Ge2NbWCo2 (Fmm2)

Ge2NbWCo2 was modelled from Ta2NbMoCo2 (Fmm2; itself made from Ta3MoCo2 by substitution) by replacing Mo by W, then replacing Ta by Ge.

How was it computed?
PBEsol: plane-wave DFT (our DFT code), gave the structure
HSE06: hybrid DFT (our DFT code), relaxed for itself
HSE12s+SOC: hybrid DFT (our DFT code), relaxed for itself

Computing times, on virtual CPUs of a shared AMD EPYC server
Method | k-points | One run
PBEsol (our DFT code) | 10×10×10 | 79 s on 1 CPU
r2SCAN (our DFT code) | 10×10×10 | 70 s on 1 CPU
MS-B86bl (VASP) | 10×10×10 | not given
HSE12s+SOC (our DFT code) | 8×8×8 | 6.7 min on 16 CPUs
HSE06 (our DFT code) | 8×8×8 | 64 s on 6 CPUs
PBEsol+DMFT (w2dynamics) | 10×10×10 | not given
One run is the wall time to compute the 6-atom cell from scratch, at fixed geometry with those k-points, plus any analysis of its bands, orbitals and charges, which differs between methods. DMFT's k-points and times are for primitive cells, which can have fewer atoms, and one run covers its bands and all the iterations of its loop.

The properties listed below are for a state with no moment on Co. HSE06 tends to make a metal's bands too wide and its moments too large, so a GGA is often nearer to measurement. HSE12s+SOC tends to make a metal's bands too wide and its moments too large, so a GGA is often nearer to measurement. HSE12s is a refit of the screened hybrid HSE06, with more exact exchange of half the range. The density of states is a broadened average over interpolated bands, and can be 20% or more from the value at the Fermi level itself.

What does the calculation predict?
Property | PBEsol | HSE06 | HSE12s+SOC
Formation energy (eV/atom) | −0.045 | 0.223 | n/a
Volume per atom (Å³) | 13.81 | 13.80 | 13.76
Bulk modulus (GPa) | 209 | 215 | n/a
Density of states at E_F (states/eV per atom) | 0.78 | 0.34 | 0.33
Shear modulus (GPa) | 37 | 50 | n/a
Debye temperature from elasticity (K) | 260 | 300 | n/a

It has no band gap in PBEsol, and the states at the Fermi level are mainly Co d and W d. It has none in HSE12s+SOC or HSE06 either. Dynamical mean-field theory (PBEsol+DMFT in w2dynamics; U = 7.3 eV and J = 0.88 eV on Co d; U = 3 eV and J = 0.48 eV on Nb d) describes the paramagnet at 600 K. Such results depend on U and J. The paramagnet is a Fermi liquid. It has a mass enhancement of 1.2 and no large unscreened d moment.

What is known of its stability?
At 0 K, PBEsol finds no imaginary vibration at the zone centre, though r2SCAN in our DFT code finds almost no stiffness against one strain.

Where are the atoms?
The crystal is orthorhombic (Fmm2). Its primitive cell in extended XYZ format, in Å:
6
Lattice="0 -4.4544 -3.8488 2.4169 0 -3.8488 2.4169 -4.4544 0" pbc="T T T"
Co 1.208 -2.227 -1.967
Co 3.625 -6.682 -5.816
Nb 2.417 -4.454 -1.214
W 2.417 -4.454 -6.339
Ge 2.417 -3.073 -3.878
Ge 2.417 -5.836 -3.878